Relaxed structures: MgHgTe2

In MgHgTe2 at 1 GPa, every Mg atom was replaced by Zn, Cd or Pb. Each began in the structure of MgHgTe2, and the atoms and the lattice relaxed at 1 GPa within its symmetry.

MgHgTe2 (Pmn21), at 1 GPa, relaxed in r2SCAN (our DFT code):
{"group": "Pmn2_1", "cell": {"a": 4.59, "b": 9.112, "c": 6.459}, "sites": [["Hg", "2a", 0, 0.6271, 0.9977], ["Mg", "2a", 0, 0.1233, 0.0017], ["Te", "2a", 0, 0.3716, 0.7521], ["Te", "2a", 0, 0.8803, 0.7422]]}

MgHgTe2 (Pmn21), at 1 GPa, relaxed in PBEsol+D3(BJ) (VASP):
{"group": "Pmn2_1", "cell": {"a": 4.518, "b": 8.942, "c": 6.336}, "sites": [["Hg", "2a", 0, 0.6281, 0.9987], ["Mg", "2a", 0, 0.124, 0.0016], ["Te", "2a", 0, 0.3727, 0.7515], ["Te", "2a", 0, 0.8802, 0.742]]}

MgHgTe2 (Pmn21), at 1 GPa, relaxed in OFR2 (VASP):
{"group": "Pmn2_1", "cell": {"a": 4.556, "b": 9.034, "c": 6.407}, "sites": [["Hg", "2a", 0, 0.6276, 0.9976], ["Mg", "2a", 0, 0.1234, 0.0021], ["Te", "2a", 0, 0.3715, 0.7522], ["Te", "2a", 0, 0.8809, 0.7418]]}

MgHgTe2 (Pmn21), at 1 GPa, relaxed in HISS (our DFT code):
{"group": "Pmn2_1", "cell": {"a": 4.564, "b": 9.068, "c": 6.435}, "sites": [["Hg", "2a", 0, 0.6263, 0.9976], ["Mg", "2a", 0, 0.1241, 0.0014], ["Te", "2a", 0, 0.3726, 0.7504], ["Te", "2a", 0, 0.8789, 0.7443]]}

ZnHgTe2 (Pmn21), at 1 GPa, relaxed in r2SCAN (our DFT code):
{"group": "Pmn2_1", "cell": {"a": 4.439, "b": 8.915, "c": 6.291}, "sites": [["Hg", "2a", 0, 0.6393, 0.9972], ["Te", "2a", 0, 0.3655, 0.7707], ["Te", "2a", 0, 0.8909, 0.7287], ["Zn", "2a", 0, 0.1187, 0.9971]]}

ZnHgTe2 (Pmn21), at 1 GPa, relaxed in PBEsol (our DFT code):
{"group": "Pmn2_1", "cell": {"a": 4.406, "b": 8.833, "c": 6.234}, "sites": [["Hg", "2a", 0, 0.6384, 0.9972], ["Te", "2a", 0, 0.3655, 0.7699], ["Te", "2a", 0, 0.8904, 0.7289], ["Zn", "2a", 0, 0.1185, 0.9977]]}

ZnHgTe2 (Pmn21), at 1 GPa, relaxed in PBEsol+D3(BJ) (VASP):
{"group": "Pmn2_1", "cell": {"a": 4.356, "b": 8.739, "c": 6.164}, "sites": [["Hg", "2a", 0, 0.6412, 0.9969], ["Te", "2a", 0, 0.3669, 0.7711], ["Te", "2a", 0, 0.8925, 0.7278], ["Zn", "2a", 0, 0.1198, 0.9979]]}

ZnHgTe2 (Pmn21), at 1 GPa, relaxed in OFR2 (VASP):
{"group": "Pmn2_1", "cell": {"a": 4.402, "b": 8.845, "c": 6.242}, "sites": [["Hg", "2a", 0, 0.6405, 0.9976], ["Te", "2a", 0, 0.3658, 0.7719], ["Te", "2a", 0, 0.8915, 0.7276], ["Zn", "2a", 0, 0.1184, 0.9966]]}

ZnHgTe2 (Pmn21), at 1 GPa, relaxed in r2SCAN+SOC (our DFT code):
{"group": "Pmn2_1", "cell": {"a": 4.434, "b": 8.896, "c": 6.281}, "sites": [["Hg", "2a", 0, 0.6382, 0.9973], ["Te", "2a", 0, 0.3658, 0.7694], ["Te", "2a", 0, 0.89, 0.7297], ["Zn", "2a", 0, 0.1189, 0.9974]]}

ZnHgTe2 (Pmn21), at 1 GPa, relaxed in HSE06 (our DFT code):
{"group": "Pmn2_1", "cell": {"a": 4.452, "b": 8.915, "c": 6.31}, "sites": [["Hg", "2a", 0, 0.6357, 0.9971], ["Te", "2a", 0, 0.3652, 0.7672], ["Te", "2a", 0, 0.8884, 0.7313], ["Zn", "2a", 0, 0.1185, 0.9981]]}

ZnHgTe2 (Pmn21), at 1 GPa, relaxed in HISS (our DFT code):
{"group": "Pmn2_1", "cell": {"a": 4.424, "b": 8.863, "c": 6.274}, "sites": [["Hg", "2a", 0, 0.635, 0.9965], ["Te", "2a", 0, 0.3648, 0.767], ["Te", "2a", 0, 0.8882, 0.7318], ["Zn", "2a", 0, 0.1183, 0.9985]]}

CdHgTe2 (Pmn21), at 1 GPa, relaxed in r2SCAN (our DFT code):
{"group": "Pmn2_1", "cell": {"a": 4.612, "b": 9.212, "c": 6.505}, "sites": [["Cd", "2a", 0, 0.1248, 0.9989], ["Hg", "2a", 0, 0.6251, 0.9987], ["Te", "2a", 0, 0.3746, 0.7489], ["Te", "2a", 0, 0.8757, 0.7472]]}

CdHgTe2 (Pmn21), at 1 GPa, relaxed in PBEsol (our DFT code):
{"group": "Pmn2_1", "cell": {"a": 4.568, "b": 9.132, "c": 6.439}, "sites": [["Cd", "2a", 0, 0.1247, 0.9983], ["Hg", "2a", 0, 0.6255, 0.9989], ["Te", "2a", 0, 0.3748, 0.7494], ["Te", "2a", 0, 0.8756, 0.747]]}

CdHgTe2 (Pmn21), at 1 GPa, relaxed in PBEsol+D3(BJ) (VASP):
{"group": "Pmn2_1", "cell": {"a": 4.52, "b": 9.036, "c": 6.364}, "sites": [["Cd", "2a", 0, 0.1249, 0.9982], ["Hg", "2a", 0, 0.6262, 0.9992], ["Te", "2a", 0, 0.3751, 0.7497], ["Te", "2a", 0, 0.876, 0.7466]]}

CdHgTe2 (Pmn21), at 1 GPa, relaxed in OFR2 (VASP):
{"group": "Pmn2_1", "cell": {"a": 4.574, "b": 9.136, "c": 6.448}, "sites": [["Cd", "2a", 0, 0.1248, 0.9986], ["Hg", "2a", 0, 0.6257, 0.9989], ["Te", "2a", 0, 0.3747, 0.7494], ["Te", "2a", 0, 0.876, 0.7468]]}

CdHgTe2 (Pmn21), at 1 GPa, relaxed in r2SCAN+SOC (our DFT code):
{"group": "Pmn2_1", "cell": {"a": 4.604, "b": 9.197, "c": 6.494}, "sites": [["Cd", "2a", 0, 0.1253, 0.9987], ["Hg", "2a", 0, 0.6248, 0.9988], ["Te", "2a", 0, 0.3754, 0.748], ["Te", "2a", 0, 0.8751, 0.7481]]}

CdHgTe2 (Pmn21), at 1 GPa, relaxed in HSE06 (our DFT code):
{"group": "Pmn2_1", "cell": {"a": 4.607, "b": 9.203, "c": 6.513}, "sites": [["Cd", "2a", 0, 0.1251, 0.9989], ["Hg", "2a", 0, 0.6248, 0.9985], ["Te", "2a", 0, 0.375, 0.7482], ["Te", "2a", 0, 0.8752, 0.7481]]}

CdHgTe2 (Pmn21), at 1 GPa, relaxed in HISS (our DFT code):
{"group": "Pmn2_1", "cell": {"a": 4.581, "b": 9.151, "c": 6.477}, "sites": [["Cd", "2a", 0, 0.1253, 0.9989], ["Hg", "2a", 0, 0.6246, 0.9984], ["Te", "2a", 0, 0.3752, 0.7479], ["Te", "2a", 0, 0.875, 0.7484]]}

PbHgTe2 (Pmn21), at 1 GPa, relaxed in r2SCAN (our DFT code):
{"group": "Pmn2_1", "cell": {"a": 4.661, "b": 12.092, "c": 4.666}, "sites": [["Hg", "2a", 0, 0.6333, 0.0145], ["Pb", "2a", 0, 0.133, 0.8452], ["Te", "2a", 0, 0.3918, 0.8393], ["Te", "2a", 0, 0.8616, 0.7948]]}

PbHgTe2 (Pmn21), at 1 GPa, relaxed in PBEsol (our DFT code):
{"group": "Pmn2_1", "cell": {"a": 4.531, "b": 11.97, "c": 4.483}, "sites": [["Hg", "2a", 0, 0.6232, 0.9901], ["Pb", "2a", 0, 0.126, 0.8172], ["Te", "2a", 0, 0.3845, 0.8786], ["Te", "2a", 0, 0.8594, 0.8078]]}

PbHgTe2 (Pmn21), at 1 GPa, relaxed in PBEsol+D3(BJ) (VASP):
{"group": "Pmn2_1", "cell": {"a": 4.428, "b": 11.863, "c": 4.39}, "sites": [["Hg", "2a", 0, 0.6215, 0.9705], ["Pb", "2a", 0, 0.1244, 0.8142], ["Te", "2a", 0, 0.382, 0.8967], ["Te", "2a", 0, 0.8598, 0.8123]]}

PbHgTe2 (Pmn21), at 1 GPa, relaxed in OFR2 (VASP):
{"group": "Pmn2_1", "cell": {"a": 4.56, "b": 12.022, "c": 4.502}, "sites": [["Hg", "2a", 0, 0.624, 0.9909], ["Pb", "2a", 0, 0.1272, 0.8243], ["Te", "2a", 0, 0.3849, 0.8694], ["Te", "2a", 0, 0.861, 0.8092]]}

PbHgTe2 (Pmn21), at 1 GPa, relaxed in r2SCAN+SOC (our DFT code):
{"group": "Pmn2_1", "cell": {"a": 4.643, "b": 12.013, "c": 4.751}, "sites": [["Hg", "2a", 0, 0.6355, 0.0133], ["Pb", "2a", 0, 0.1357, 0.8603], ["Te", "2a", 0, 0.3942, 0.8293], ["Te", "2a", 0, 0.86, 0.7908]]}

PbHgTe2 (Pmn21), at 1 GPa, relaxed in HSE06 (our DFT code):
{"group": "Pmn2_1", "cell": {"a": 4.647, "b": 12.048, "c": 4.708}, "sites": [["Hg", "2a", 0, 0.6353, 0.0173], ["Pb", "2a", 0, 0.1348, 0.8515], ["Te", "2a", 0, 0.3933, 0.8323], ["Te", "2a", 0, 0.8608, 0.7927]]}

PbHgTe2 (Pmn21), at 1 GPa, relaxed in HISS (our DFT code):
{"group": "Pmn2_1", "cell": {"a": 4.623, "b": 11.914, "c": 4.791}, "sites": [["Hg", "2a", 0, 0.6327, 0.0111], ["Pb", "2a", 0, 0.136, 0.8679], ["Te", "2a", 0, 0.3941, 0.8217], ["Te", "2a", 0, 0.8582, 0.793]]}

PbHgTe2 (Pmn21), at 1 GPa, relaxed in vdW-DF2 (SIESTA):
{"group": "Pmn2_1", "cell": {"a": 4.684, "b": 12.809, "c": 4.681}, "sites": [["Hg", "2a", 0, 0.6203, 0.94], ["Pb", "2a", 0, 0.1258, 0.8491], ["Te", "2a", 0, 0.3825, 0.8671], ["Te", "2a", 0, 0.8622, 0.8375]]}
